Relaxed structures: VSeTe

In a sheet of VSeTe, every V atom was replaced by Hf or W. Each began in the structure of VSeTe, and the atoms and the in-plane lattice relaxed within its symmetry.

A sheet of HfSeTe, held on the lattice of VSeTe, relaxed in PBEsol (GPAW):
3
Lattice="2.9479 -1.702 0 0 3.4039 0 0 0 16.334" pbc="T T F"
Te 0.983 1.702 6.244
Hf 1.965 0 8.373
Se 0.983 1.702 10.057
